Relaxed structures: Al3As2Sb

Films of Al3As2Sb with (100) faces were cut to different thicknesses. Each has the bulk's composition, and bare surfaces. Indices refer to the conventional cell of the ordered crystal (Imm2). On the cubic axes of the simpler crystal in which As and Sb aren't told apart, (100) is of the type {110}. The in-plane lattice was held at the bulk's, and all atoms relaxed.

The (100) surface of Al3As2Sb (Imm2), 10.3 Å film, relaxed in PBEsol (VASP):
30
Lattice="12.3913 0 0 0 5.8345 0 0 0 21.2672" pbc="T T F"
Sb 0 4.426 6.105
As 4.112 4.456 6.356
As 8.279 4.456 6.356
Al 6.196 3.384 7.011
Al 2.156 3.206 7.056
Al 10.235 3.206 7.056
Al 0 5.798 8.413
Al 4.011 5.613 8.53
Al 8.38 5.613 8.53
As 2.071 1.314 8.591
Sb 6.196 1.29 8.557
As 10.32 1.314 8.591
Al 2.148 2.713 10.634
Al 10.243 2.713 10.634
Al 6.196 2.969 10.634
Sb 0 4.304 10.634
As 4.084 4.273 10.634
As 8.308 4.273 10.634
As 2.071 1.314 12.677
Sb 6.196 1.29 12.71
As 10.32 1.314 12.677
Al 4.011 5.613 12.737
Al 8.38 5.613 12.737
Al 0 5.798 12.854
Al 2.156 3.206 14.211
Al 10.235 3.206 14.211
Al 6.196 3.384 14.256
As 4.112 4.456 14.911
As 8.279 4.456 14.911
Sb 0 4.426 15.162
